Relaxed structures: BN

In BN, a fraction x of the B atoms was replaced by Al. Every composition used one cell of 8 atoms with 4 of these sites, and the atoms and the lattice relaxed.

AlB3N4 (P-6m2), unstable to distortion according to a learned potential, relaxed in rVV10 (doubtful):
{"group": "P-6m2", "cell": {"a": 2.715, "c": 13.359}, "sites": [["Al", "1a", 0, 0, 0], ["B", "1b", 0, 0, 0.5], ["B", "2h", "1/3", "2/3", 0.2522], ["N", "1c", "1/3", "2/3", 0], ["N", "1d", "1/3", "2/3", 0.5], ["N", "2i", "2/3", "1/3", 0.2524]]}

AlBN2 (P-6m2), relaxed in rVV10 (doubtful):
{"group": "P-6m2", "cell": {"a": 2.883, "c": 6.59}, "sites": [["Al", "1a", 0, 0, 0], ["B", "1d", "1/3", "2/3", 0.5], ["N", "1c", "1/3", "2/3", 0], ["N", "1f", "2/3", "1/3", 0.5]]}

Al3BN4 (P-6m2), unstable to distortion according to a learned potential, relaxed in rVV10:
{"group": "P-6m2", "cell": {"a": 3.024, "c": 12.615}, "sites": [["Al", "1a", 0, 0, 0], ["Al", "2h", "1/3", "2/3", 0.2485], ["B", "1b", 0, 0, 0.5], ["N", "1c", "1/3", "2/3", 0], ["N", "1d", "1/3", "2/3", 0.5], ["N", "2i", "2/3", "1/3", 0.2493]]}
